Computed properties of HfTiTeS2Se (P1)

This crystal was built from HfTiS3Se (Cm; itself made from HfS2 by substitution) by replacing 33.3% of the S by Te in an ordered pattern.

Method
We optimised the atoms and lattice with plane-wave rev-vdW-DF2 in VASP.

Computing times, on virtual CPUs of a shared Intel Xeon server
Method | k-points | One run
rev-vdW-DF2 (VASP) | 6×6×5 | 4.2 min on 16 CPUs
r2SCAN+D3(BJ) (VASP) | 6×6×5 | 3.5 min on 16 CPUs
One run is the wall time to compute the 12-atom cell from scratch, at fixed geometry with those k-points, plus any analysis of its bands, orbitals and charges, which differs between methods.

The formation energy's elemental references include the S8 molecule. The density of states is a broadened average over interpolated bands, and can be 20% or more from the value at the Fermi level itself.

Structure
The crystal is triclinic (P1). Its primitive cell in extended XYZ format, in Å:
12
Lattice="-3.1857 -1.5841 -6.3651 3.0341 2.021 -6.3692 6.2158 -3.5996 0.2639" pbc="T T T"
S 2.109 0.156 -7.713
S 2.095 -3.419 -7.578
S -1.162 -1.638 -7.745
S 7.173 -1.536 -4.783
Te 5.094 -1.659 -8.145
Te 0.979 -1.502 -4.395
Ti 0.011 -0.003 -0.016
Ti 2.952 -1.599 -6.279
Se 4.001 0.293 -4.725
Se 4.012 -3.322 -4.616
Hf 3.109 -1.817 0.083
Hf -0.052 0.233 -6.439

Properties
Property | rev-vdW-DF2
Formation energy (eV/atom) | −1.268
Volume per atom (Å³) | 23.73
Density of states within 0.4 eV of E_F (states/eV per atom) | 0.31

It has no band gap in rev-vdW-DF2.

Stability
Its rev-vdW-DF2 energy of mixing from HfTiS3Se and HfTiTe3Se in the Cm structure is +23 meV/atom.